Relaxed structures: ZnGeO3

In ZnGeO3, one Ge atom in 8 was replaced by B or Sn. All runs used one cell of 40 atoms, in which the atoms and the lattice relaxed.

B substituting for Ge in ZnGeO3 (R3c), 1 in 8, spin-polarized, relaxed in r2SCAN:
{"group": "R3", "cell": {"a": 9.956, "c": 13.356}, "sites": [["B", "3a", 0, 0, 0.2998], ["Ge", "3a", 0, 0, 0.7252], ["Ge", "9b", 0.1648, 0.3374, 0.0544], ["Ge", "9b", 0.1669, 0.3361, 0.5535], ["O", "9b", 0.003, 0.692, 0.46], ["O", "9b", 0.0093, 0.1927, 0.4616], ["O", "9b", 0.0108, 0.8117, 0.9562], ["O", "9b", 0.0108, 0.3575, 0.6194], ["O", "9b", 0.0203, 0.1687, 0.1152], ["O", "9b", 0.0241, 0.8611, 0.6284], ["O", "9b", 0.1492, 0.1286, 0.3029], ["O", "9b", 0.1744, 0.0263, 0.7921], ["Zn", "3a", 0, 0, 0.0256], ["Zn", "3a", 0, 0, 0.5113], ["Zn", "9b", 0.1659, 0.8297, 0.3336], ["Zn", "9b", 0.1717, 0.3439, 0.8344]]}

B substituting for Ge in ZnGeO3 (R3c), 1 in 8, spin-polarized, relaxed in PBEsol:
{"group": "R3", "cell": {"a": 9.98, "c": 13.385}, "sites": [["B", "3a", 0, 0, 0.3004], ["Ge", "3a", 0, 0, 0.7252], ["Ge", "9b", 0.1643, 0.3372, 0.0547], ["Ge", "9b", 0.1672, 0.3361, 0.554], ["O", "9b", 0.0034, 0.6911, 0.4598], ["O", "9b", 0.0097, 0.3567, 0.6192], ["O", "9b", 0.0102, 0.1923, 0.4614], ["O", "9b", 0.0121, 0.8134, 0.9556], ["O", "9b", 0.0196, 0.1679, 0.1156], ["O", "9b", 0.0224, 0.8601, 0.6281], ["O", "9b", 0.1491, 0.1291, 0.3029], ["O", "9b", 0.1752, 0.0257, 0.7917], ["Zn", "3a", 0, 0, 0.0255], ["Zn", "3a", 0, 0, 0.5109], ["Zn", "9b", 0.1656, 0.8299, 0.3344], ["Zn", "9b", 0.1713, 0.3438, 0.8345]]}

B substituting for Ge in ZnGeO3 (R3c), 1 in 8, spin-polarized, relaxed in r2SCAN+D3(BJ)-ATM:
{"group": "R3", "cell": {"a": 9.94, "c": 13.316}, "sites": [["B", "3a", 0, 0, 0.2993], ["Ge", "3a", 0, 0, 0.7251], ["Ge", "9b", 0.1648, 0.3373, 0.0543], ["Ge", "9b", 0.1669, 0.3362, 0.5535], ["O", "9b", 0.0031, 0.6923, 0.4601], ["O", "9b", 0.0092, 0.1927, 0.4615], ["O", "9b", 0.0106, 0.8118, 0.9565], ["O", "9b", 0.011, 0.3575, 0.6197], ["O", "9b", 0.0208, 0.1686, 0.1158], ["O", "9b", 0.0242, 0.8612, 0.6284], ["O", "9b", 0.1493, 0.1287, 0.3025], ["O", "9b", 0.1743, 0.0261, 0.7922], ["Zn", "3a", 0, 0, 0.0256], ["Zn", "3a", 0, 0, 0.511], ["Zn", "9b", 0.1659, 0.8297, 0.3333], ["Zn", "9b", 0.1718, 0.344, 0.8341]]}

Sn substituting for Ge in ZnGeO3 (R3c), 1 in 8, relaxed in r2SCAN:
{"group": "R3", "cell": {"a": 10.097, "c": 13.203}, "sites": [["Ge", "3a", 0, 0, 0.7224], ["Ge", "9b", 0.0011, 0.501, 0.2239], ["Ge", "9b", 0.1658, 0.832, 0.0573], ["O", "9b", 0.0032, 0.8124, 0.9629], ["O", "9b", 0.0036, 0.6908, 0.4662], ["O", "9b", 0.0076, 0.3142, 0.9592], ["O", "9b", 0.0078, 0.1936, 0.4615], ["O", "9b", 0.0185, 0.1668, 0.1247], ["O", "9b", 0.0223, 0.8619, 0.6297], ["O", "9b", 0.1729, 0.0297, 0.7947], ["O", "9b", 0.1767, 0.6934, 0.9676], ["Sn", "3a", 0, 0, 0.2236], ["Zn", "3a", 0, 0, 0.5007], ["Zn", "3a", 0, 0, 0.9943], ["Zn", "9b", 0.0064, 0.5024, 0.501], ["Zn", "9b", 0.1673, 0.3382, 0.3366]]}

Sn substituting for Ge in ZnGeO3 (R3c), 1 in 8, relaxed in PBEsol:
{"group": "R3", "cell": {"a": 10.122, "c": 13.234}, "sites": [["Ge", "3a", 0, 0, 0.7229], ["Ge", "9b", 0.001, 0.5009, 0.2243], ["Ge", "9b", 0.1657, 0.8321, 0.0577], ["O", "9b", 0.0041, 0.8139, 0.9625], ["O", "9b", 0.0045, 0.6903, 0.4657], ["O", "9b", 0.0083, 0.1928, 0.4612], ["O", "9b", 0.0084, 0.3156, 0.9589], ["O", "9b", 0.0168, 0.1657, 0.1242], ["O", "9b", 0.0208, 0.8612, 0.6292], ["O", "9b", 0.1736, 0.0289, 0.7943], ["O", "9b", 0.175, 0.6926, 0.967], ["Sn", "3a", 0, 0, 0.2243], ["Zn", "3a", 0, 0, 0.5015], ["Zn", "3a", 0, 0, 0.9957], ["Zn", "9b", 0.0062, 0.5024, 0.5018], ["Zn", "9b", 0.1672, 0.3382, 0.3373]]}

Sn substituting for Ge in ZnGeO3 (R3c), 1 in 8, relaxed in r2SCAN+D3(BJ)-ATM:
{"group": "R3", "cell": {"a": 10.081, "c": 13.17}, "sites": [["Ge", "3a", 0, 0, 0.7224], ["Ge", "9b", 0.0011, 0.5009, 0.2239], ["Ge", "9b", 0.1658, 0.8321, 0.0572], ["O", "9b", 0.0032, 0.8124, 0.963], ["O", "9b", 0.0035, 0.6909, 0.4663], ["O", "9b", 0.0076, 0.3142, 0.9593], ["O", "9b", 0.0078, 0.1936, 0.4616], ["O", "9b", 0.0183, 0.1668, 0.1247], ["O", "9b", 0.0225, 0.862, 0.6298], ["O", "9b", 0.1729, 0.0298, 0.7948], ["O", "9b", 0.1766, 0.6933, 0.9676], ["Sn", "3a", 0, 0, 0.2236], ["Zn", "3a", 0, 0, 0.5006], ["Zn", "3a", 0, 0, 0.9942], ["Zn", "9b", 0.0064, 0.5025, 0.5008], ["Zn", "9b", 0.1673, 0.3382, 0.3364]]}
